Relaxed structures: CsH2N

In CsH2N, every Cs atom was replaced by Na or K. Each began in the structure of CsH2N, and the atoms and the lattice relaxed within its symmetry.

CsH2N (P21/m), relaxed in r2SCAN (our DFT code):
{"group": "P2_1/m", "cell": {"a": 5.133, "b": 4.226, "c": 6.717, "beta": 100.52}, "sites": [["Cs", "2e", 0.1923, 0.75, 0.2968], ["H", "4f", 0.3474, 0.563, 0.866], ["N", "2e", 0.277, 0.75, 0.7748]]}

CsH2N (P21/m), relaxed in AM05 (VASP):
{"group": "P2_1/m", "cell": {"a": 5.331, "b": 4.408, "c": 6.649, "beta": 102.99}, "sites": [["Cs", "2e", 0.1555, 0.75, 0.2833], ["H", "4f", 0.3646, 0.5687, 0.8476], ["N", "2e", 0.2515, 0.75, 0.7821]]}

CsH2N (P21/m), relaxed in r2SCAN+D4 (our DFT code):
{"group": "P2_1/m", "cell": {"a": 5.1, "b": 4.18, "c": 6.689, "beta": 100.34}, "sites": [["Cs", "2e", 0.1958, 0.75, 0.2986], ["H", "4f", 0.3455, 0.5609, 0.8694], ["N", "2e", 0.2809, 0.75, 0.776]]}

NaH2N (Pmmn), unstable to distortion according to a learned potential, relaxed in r2SCAN (our DFT code):
{"group": "Pmmn", "origin": 2, "cell": {"a": 3.339, "b": 3.929, "c": 5.745}, "sites": [["H", "4f", 0.0182, 0.75, 0.867], ["N", "2b", 0.25, 0.75, 0.751], ["Na", "2b", 0.25, 0.75, 0.3325]]}

NaH2N (Pmmn), unstable to distortion according to a learned potential, relaxed in PBEsol (our DFT code):
{"group": "Pmmn", "origin": 2, "cell": {"a": 3.321, "b": 3.948, "c": 5.721}, "sites": [["H", "4f", 0.0143, 0.75, 0.8713], ["N", "2b", 0.25, 0.75, 0.7534], ["Na", "2b", 0.25, 0.75, 0.3337]]}

NaH2N (Pmmn), unstable to distortion according to a learned potential, relaxed in r2SCAN+D4 (our DFT code):
{"group": "Pmmn", "origin": 2, "cell": {"a": 3.329, "b": 3.911, "c": 5.687}, "sites": [["H", "4f", 0.0175, 0.75, 0.8699], ["N", "2b", 0.25, 0.75, 0.7528], ["Na", "2b", 0.25, 0.75, 0.3312]]}

KH2N (P21/m), relaxed in r2SCAN (our DFT code):
{"group": "P2_1/m", "cell": {"a": 4.55, "b": 3.753, "c": 6.17, "beta": 95.81}, "sites": [["H", "4f", 0.3055, 0.5404, 0.8696], ["K", "2e", 0.221, 0.75, 0.3089], ["N", "2e", 0.2759, 0.75, 0.7634]]}

KH2N (P21/m), relaxed in PBEsol (our DFT code):
{"group": "P2_1/m", "cell": {"a": 4.541, "b": 3.714, "c": 6.147, "beta": 97.51}, "sites": [["H", "4f", 0.3197, 0.5362, 0.8722], ["K", "2e", 0.2141, 0.75, 0.3106], ["N", "2e", 0.2867, 0.75, 0.7637]]}

KH2N (P21/m), relaxed in AM05 (VASP):
{"group": "P2_1/m", "cell": {"a": 4.612, "b": 3.781, "c": 6.297, "beta": 97.48}, "sites": [["H", "4f", 0.3184, 0.5399, 0.8639], ["K", "2e", 0.2143, 0.75, 0.3131], ["N", "2e", 0.2857, 0.75, 0.7582]]}

KH2N (P21/m), relaxed in r2SCAN+D4 (our DFT code):
{"group": "P2_1/m", "cell": {"a": 4.525, "b": 3.732, "c": 6.131, "beta": 95.63}, "sites": [["H", "4f", 0.3039, 0.5392, 0.8716], ["K", "2e", 0.222, 0.75, 0.3087], ["N", "2e", 0.2751, 0.75, 0.7648]]}
